Relaxed structures: Ba2GeAs2

In Ba2GeAs2, one Ge atom in 8 was replaced by In or Sb. All runs used one cell of 40 atoms, in which the atoms and the lattice relaxed.

In substituting for Ge in Ba2GeAs2 (P21/c), 1 in 8, spin-polarized, relaxed in r2SCAN:
40
Lattice="6.7035 -0.0051 7.4475 -2.1209 9.7391 7.4134 -2.163 -9.7874 7.4645" pbc="T T T"
Ba -0.475 1.395 1.86
As 0.712 1.059 4.82
As 0.686 -3.906 4.931
Ba -1.585 -6.246 5.633
Ba -1.571 3.48 5.619
Ba 2.708 3.308 6.644
In 0.905 0.271 7.219
Ge 3.48 -0.182 7.685
Ba 1.908 -3.286 8.237
As -0.36 8.753 8.61
As -0.328 -5.848 8.698
As -0.303 3.831 8.698
As -0.524 -1.128 8.783
Ba -2.659 1.298 9.37
As 3.901 -0.983 9.893
As 3.886 3.88 9.949
Ba 1.574 -8.176 10.407
Ba 1.644 1.566 10.481
Ge 0.027 -5.212 10.982
Ge 0.061 4.539 10.97
Ge 2.403 5.159 11.339
Ge 2.373 -4.592 11.354
Ba 0.86 8.155 11.898
Ba 0.789 -1.637 11.952
As -1.468 -3.968 12.394
As -1.4 0.94 12.436
Ba 5.008 -1.431 12.927
As 2.749 -3.952 13.639
As 2.781 5.825 13.605
As 2.822 -8.822 13.674
As 2.806 0.932 13.701
Ba 0.531 3.265 14.122
Ge -1.036 0.265 14.703
Ge 1.307 -0.352 15.084
Ba -0.243 -3.344 15.669
Ba 3.988 -3.57 16.716
Ba 4.061 6.194 16.65
As 1.659 -1.008 17.363
As 1.759 3.884 17.383
Ba 2.956 -1.421 20.408

In substituting for Ge in Ba2GeAs2 (P21/c), 1 in 8, spin-polarized, relaxed in PBEsol:
40
Lattice="6.6025 -0.0038 7.3494 -2.0835 9.5517 7.3123 -2.1258 -9.5975 7.3604" pbc="T T T"
Ba -0.483 1.375 1.812
As 0.728 1.066 4.714
As 0.652 -3.821 4.889
Ba -1.57 -6.135 5.541
Ba -1.553 3.405 5.528
Ba 2.683 3.261 6.56
In 0.864 0.346 7.144
Ge 3.433 -0.231 7.559
Ba 1.875 -3.225 8.119
As -0.313 -5.753 8.537
As -0.285 3.731 8.536
As -0.37 8.574 8.525
As -0.526 -1.113 8.689
Ba -2.59 6.087 9.087
Ba -2.622 1.283 9.231
As 3.838 -0.975 9.802
As 3.852 3.791 9.788
Ba 1.567 -8.031 10.267
Ba 1.633 1.519 10.342
Ge 0.007 -5.162 10.846
Ge 0.045 4.405 10.831
Ge 2.359 -4.459 11.187
Ge 2.39 5.102 11.175
Ba 0.84 8.013 11.742
Ba 0.785 -1.592 11.791
As -1.362 0.941 12.223
As -1.463 -3.874 12.252
Ba 4.953 -1.411 12.769
As 2.803 -8.635 13.456
As 2.709 -3.854 13.494
As 2.793 0.928 13.493
As 2.74 5.73 13.46
Ba 0.538 3.218 13.932
Ge -1.031 0.305 14.513
Ge 1.317 -0.389 14.872
Ba -0.243 -3.294 15.453
Ba 3.94 -3.499 16.503
As 1.764 3.797 17.118
As 1.638 -1.012 17.171
Ba 2.928 -1.399 20.146

Sb substituting for Ge in Ba2GeAs2 (P21/c), 1 in 8, relaxed in r2SCAN:
40
Lattice="6.6654 0.0311 7.4369 -2.1237 9.813 7.4636 -2.1619 -9.7853 7.4164" pbc="T T T"
As 0.652 -3.891 4.929
As 0.698 1.008 4.865
Ba -1.592 -6.254 5.616
Ba -1.574 3.536 5.646
Ba 2.668 3.373 6.673
Sb 1.145 0.357 7.316
Ge 3.749 -0.622 7.522
Ba 1.855 -3.275 8.205
As -0.367 -5.836 8.688
As -0.513 -1.054 8.713
As -0.365 3.99 8.723
As -0.397 8.857 8.651
Ba 6.126 1.439 9.319
Ba -2.678 1.397 9.367
As 3.818 -0.895 9.926
As 3.846 3.956 9.957
Ba 1.557 -8.167 10.365
Ba 1.569 1.673 10.464
Ge 0 -5.175 10.961
Ge 0.007 4.644 10.994
Ge 2.344 -4.559 11.33
Ge 2.359 5.226 11.36
Ba 0.797 -1.572 11.933
Ba 0.808 8.225 11.932
As -1.485 -3.895 12.357
As -1.414 1.008 12.416
Ba 5.025 -1.343 12.949
As 2.783 -8.732 13.643
As 2.725 -3.891 13.603
As 2.744 5.874 13.628
As 2.785 1.023 13.688
Ba 0.498 3.341 14.13
Ge -1.058 0.352 14.694
Ge 1.29 -0.274 15.06
Ba -0.285 -3.246 15.645
Ba 3.928 -3.501 16.678
Ba 3.957 6.347 16.699
As 1.649 -0.924 17.339
As 1.714 3.982 17.403
Ba 2.894 -1.295 20.386

Sb substituting for Ge in Ba2GeAs2 (P21/c), 1 in 8, relaxed in PBEsol:
40
Lattice="6.562 0.0199 7.3382 -2.0951 9.6117 7.3544 -2.1227 -9.5968 7.3268" pbc="T T T"
As 0.702 1.03 4.771
As 0.618 -3.801 4.898
Ba -1.579 -6.141 5.537
Ba -1.571 3.466 5.559
Ba 2.619 3.311 6.587
Sb 1.192 0.299 7.199
Ge 3.778 -0.716 7.403
Ba 1.807 -3.239 8.105
As -0.359 -5.748 8.538
As -0.51 -1.02 8.639
As -0.354 3.882 8.56
As -0.422 8.661 8.552
Ba 6.019 1.409 9.184
As 3.748 -0.916 9.826
As 3.802 3.857 9.797
Ba 1.542 -8.029 10.234
Ba 1.539 1.609 10.31
Ge -0.03 -5.136 10.838
Ge -0.026 4.49 10.856
Ge 2.319 -4.443 11.18
Ge 2.329 5.149 11.2
Ba 0.776 8.068 11.749
Ba 0.784 -1.537 11.775
As -1.482 -3.805 12.226
As -1.387 0.997 12.208
Ba 4.962 -1.323 12.802
As 2.755 -8.565 13.435
As 2.68 -3.805 13.47
As 2.759 1.011 13.473
As 2.674 5.789 13.49
Ba 0.491 3.275 13.937
Ge -1.059 0.375 14.506
Ge 1.294 -0.328 14.843
Ba -0.284 -3.208 15.44
Ba 3.879 -3.437 16.474
Ba 3.906 6.21 16.493
Ba 3.91 1.404 16.565
As 1.621 -0.937 17.144
As 1.701 3.874 17.141
Ba 2.865 -1.295 20.122
